Computed properties of HfCoNi2Si4 (Pm)

The starting structure is that of NiSi (Pnma), with 1/4 of the Ni replaced by Co and 1/4 of the Ni replaced by Hf in one ordered arrangement.

Method
The geometry is from PBE (VASP, 450 eV cutoff) under symmetry constraints. Values from the machine-learned potential SevenNet-l3i5 follow a separate relaxation.

Computing times, on virtual CPUs of a shared server
Method | k-points | One run
PBE (VASP) | 8×11×6 | 2.5 min on 16 CPUs
SevenNet-l3i5 | n/a | 1.2 s on 1 CPU
One run is the wall time to compute the 8-atom cell from scratch, at fixed geometry with those k-points, plus any analysis of its bands, orbitals and charges, which differs between methods.

The density of states is a broadened average over interpolated bands, and can be 20% or more from the value at the Fermi level itself. The properties listed below are for a state with no moment on Co or Ni. The k-mesh alone can make changes of about 3% in the density of states, so its trend here is hardly resolved.

Structure
The crystal is monoclinic (Pm). Its primitive cell in POSCAR format:
HfCoNi2Si4
1.0
5.0157 0 -0.0013
0 -3.4469 0
1.7354 0 -6.3713
Si Co Ni Hf
4 1 2 1
Direct
0.7909 0.5 0.62
0.1918 0 0.4326
0.2747 0.5 0.7009
0.6493 0 0.1206
0.9764 0 0.7935
0.4757 0 0.8348
0.541 0.5 0.3604
0.1002 0.5 0.1373

Properties
Method | Formation energy (eV/atom) | Volume per atom (Å³) | Bulk modulus (GPa) | Density of states at E_F (states/eV per atom)
PBE | −0.450 | 13.77 | n/a | 0.52
SevenNet-l3i5 | −0.499 | 13.75 | 168 | n/a

It has no band gap in PBE. The tight-binding model GFN1-xTB has no result, as its relaxation didn't settle in 90 steps.

Stability
At 0 K, SevenNet-l3i5 finds no imaginary vibration in a supercell of 32 atoms.